Relaxed structures: NbW2S3Se3

In NbW2S3Se3, every W atom was replaced by Mo or Re. Each began in the structure of NbW2S3Se3, and the atoms and the lattice relaxed within its symmetry.

NbW2S3Se3 (P3m1), relaxed in rev-vdW-DF2 (VASP):
{"group": "P3m1", "cell": {"a": 3.286, "c": 18.844}, "sites": [["Nb", "1b", "1/3", "2/3", 0.6732], ["S", "1a", 0, 0, 0.7556], ["S", "1b", "1/3", "2/3", 0.4201], ["S", "1c", "2/3", "1/3", 0.9083], ["Se", "1a", 0, 0, 0.5796], ["Se", "1b", "1/3", "2/3", 0.2489], ["Se", "1c", "2/3", "1/3", 0.0795], ["W", "1a", 0, 0, 0.9892], ["W", "1c", "2/3", "1/3", 0.3394]]}

NbMo2S3Se3 (P3m1), relaxed in r2SCAN+D3(BJ) (VASP):
{"group": "P3m1", "cell": {"a": 3.289, "c": 18.742}, "sites": [["Mo", "1a", 0, 0, 0.9899], ["Mo", "1c", "2/3", "1/3", 0.3387], ["Nb", "1b", "1/3", "2/3", 0.6731], ["S", "1a", 0, 0, 0.7551], ["S", "1b", "1/3", "2/3", 0.4187], ["S", "1c", "2/3", "1/3", 0.9098], ["Se", "1a", 0, 0, 0.5801], ["Se", "1b", "1/3", "2/3", 0.2494], ["Se", "1c", "2/3", "1/3", 0.079]]}

NbMo2S3Se3 (P3m1), relaxed in rev-vdW-DF2 (VASP):
{"group": "P3m1", "cell": {"a": 3.287, "c": 18.713}, "sites": [["Mo", "1a", 0, 0, 0.9895], ["Mo", "1c", "2/3", "1/3", 0.3392], ["Nb", "1b", "1/3", "2/3", 0.6731], ["S", "1a", 0, 0, 0.756], ["S", "1b", "1/3", "2/3", 0.42], ["S", "1c", "2/3", "1/3", 0.9086], ["Se", "1a", 0, 0, 0.5788], ["Se", "1b", "1/3", "2/3", 0.2486], ["Se", "1c", "2/3", "1/3", 0.08]]}

NbRe2S3Se3 (P3m1), unstable to distortion according to a learned potential, relaxed in rev-vdW-DF2 (VASP):
{"group": "P3m1", "cell": {"a": 3.291, "c": 18.305}, "sites": [["Nb", "1b", "1/3", "2/3", 0.6718], ["Re", "1a", 0, 0, 0.9886], ["Re", "1c", "2/3", "1/3", 0.3414], ["S", "1a", 0, 0, 0.7567], ["S", "1b", "1/3", "2/3", 0.4207], ["S", "1c", "2/3", "1/3", 0.9093], ["Se", "1a", 0, 0, 0.576], ["Se", "1b", "1/3", "2/3", 0.2465], ["Se", "1c", "2/3", "1/3", 0.0829]]}
